Relaxed structures: CV2

In CV2, every V atom was replaced by Ti, Mn or W. Each began in the structure of CV2, and the atoms and the lattice relaxed within its symmetry.

CV2 (P-3m1), relaxed in AM05 (VASP):
{"group": "P-3m1", "cell": {"a": 2.86, "c": 4.481}, "sites": [["C", "1a", 0, 0, 0], ["V", "2d", "1/3", "2/3", 0.2542]]}

CV2 (P-3m1), relaxed in MS0 (VASP):
{"group": "P-3m1", "cell": {"a": 2.876, "c": 4.484}, "sites": [["C", "1a", 0, 0, 0], ["V", "2d", "1/3", "2/3", 0.2586]]}

CV2 (P-3m1), relaxed in r2SCAN+rVV10 (VASP):
{"group": "P-3m1", "cell": {"a": 2.874, "c": 4.493}, "sites": [["C", "1a", 0, 0, 0], ["V", "2d", "1/3", "2/3", 0.2555]]}

CTi2 (P-3m1), relaxed in AM05 (VASP):
{"group": "P-3m1", "cell": {"a": 3.032, "c": 4.878}, "sites": [["C", "1a", 0, 0, 0], ["Ti", "2d", "1/3", "2/3", 0.2368]]}

CTi2 (P-3m1), relaxed in MS0 (VASP):
{"group": "P-3m1", "cell": {"a": 3.066, "c": 4.885}, "sites": [["C", "1a", 0, 0, 0], ["Ti", "2d", "1/3", "2/3", 0.24]]}

CTi2 (P-3m1), relaxed in r2SCAN+rVV10 (VASP):
{"group": "P-3m1", "cell": {"a": 3.056, "c": 4.898}, "sites": [["C", "1a", 0, 0, 0], ["Ti", "2d", "1/3", "2/3", 0.2378]]}

CMn2 (P-3m1), spin-polarized, relaxed in r2SCAN (our DFT code):
{"group": "P-3m1", "cell": {"a": 2.853, "c": 4.43}, "sites": [["C", "1a", 0, 0, 0], ["Mn", "2d", "1/3", "2/3", 0.2502]]}

CMn2 (P-3m1), spin-polarized, relaxed in PBEsol (our DFT code):
{"group": "P-3m1", "cell": {"a": 2.767, "c": 4.286}, "sites": [["C", "1a", 0, 0, 0], ["Mn", "2d", "1/3", "2/3", 0.253]]}

CMn2 (P-3m1), spin-polarized, relaxed in AM05 (VASP):
{"group": "P-3m1", "cell": {"a": 2.769, "c": 4.283}, "sites": [["C", "1a", 0, 0, 0], ["Mn", "2d", "1/3", "2/3", 0.2531]]}

CMn2 (P-3m1), spin-polarized, relaxed in MS0 (VASP):
{"group": "P-3m1", "cell": {"a": 2.833, "c": 4.408}, "sites": [["C", "1a", 0, 0, 0], ["Mn", "2d", "1/3", "2/3", 0.2529]]}

CMn2 (P-3m1), spin-polarized, relaxed in r2SCAN+rVV10 (VASP):
{"group": "P-3m1", "cell": {"a": 2.843, "c": 4.418}, "sites": [["C", "1a", 0, 0, 0], ["Mn", "2d", "1/3", "2/3", 0.252]]}

CMn2 (P-3m1), spin-polarized, relaxed in HSE06 (our DFT code):
{"group": "P-3m1", "cell": {"a": 2.911, "c": 4.526}, "sites": [["C", "1a", 0, 0, 0], ["Mn", "2d", "1/3", "2/3", 0.2434]]}

CW2 (P-3m1), relaxed in r2SCAN (our DFT code):
{"group": "P-3m1", "cell": {"a": 3.05, "c": 4.652}, "sites": [["C", "1a", 0, 0, 0], ["W", "2d", "1/3", "2/3", 0.2537]]}

CW2 (P-3m1), relaxed in AM05 (VASP):
{"group": "P-3m1", "cell": {"a": 3.027, "c": 4.628}, "sites": [["C", "1a", 0, 0, 0], ["W", "2d", "1/3", "2/3", 0.2544]]}

CW2 (P-3m1), relaxed in MS0 (VASP):
{"group": "P-3m1", "cell": {"a": 3.038, "c": 4.639}, "sites": [["C", "1a", 0, 0, 0], ["W", "2d", "1/3", "2/3", 0.2547]]}

CW2 (P-3m1), relaxed in r2SCAN+rVV10 (VASP):
{"group": "P-3m1", "cell": {"a": 3.049, "c": 4.652}, "sites": [["C", "1a", 0, 0, 0], ["W", "2d", "1/3", "2/3", 0.2544]]}

CW2 (P-3m1), relaxed in HSE06 (our DFT code):
{"group": "P-3m1", "cell": {"a": 3.047, "c": 4.619}, "sites": [["C", "1a", 0, 0, 0], ["W", "2d", "1/3", "2/3", 0.2521]]}

CTi2 (P-3m1), held on the lattice of CV2, relaxed in r2SCAN (our DFT code):
{"group": "P-3m1", "cell": {"a": 2.877, "c": 4.502}, "sites": [["C", "1a", 0, 0, 0], ["Ti", "2d", "1/3", "2/3", 0.2574]]}

CTi2 (P-3m1), held on the lattice of CV2, relaxed in PBEsol (our DFT code):
{"group": "P-3m1", "cell": {"a": 2.86, "c": 4.479}, "sites": [["C", "1a", 0, 0, 0], ["Ti", "2d", "1/3", "2/3", 0.2588]]}

CTi2 (P-3m1), held on the lattice of CV2, relaxed in AM05 (VASP):
{"group": "P-3m1", "cell": {"a": 2.86, "c": 4.481}, "sites": [["C", "1a", 0, 0, 0], ["Ti", "2d", "1/3", "2/3", 0.2591]]}

CTi2 (P-3m1), held on the lattice of CV2, relaxed in MS0 (VASP):
{"group": "P-3m1", "cell": {"a": 2.876, "c": 4.486}, "sites": [["C", "1a", 0, 0, 0], ["Ti", "2d", "1/3", "2/3", 0.2595]]}

CTi2 (P-3m1), held on the lattice of CV2, relaxed in r2SCAN+rVV10 (VASP):
{"group": "P-3m1", "cell": {"a": 2.875, "c": 4.493}, "sites": [["C", "1a", 0, 0, 0], ["Ti", "2d", "1/3", "2/3", 0.2585]]}

CTi2 (P-3m1), held on the lattice of CV2, relaxed in HSE06 (our DFT code):
{"group": "P-3m1", "cell": {"a": 2.853, "c": 4.461}, "sites": [["C", "1a", 0, 0, 0], ["Ti", "2d", "1/3", "2/3", 0.2564]]}
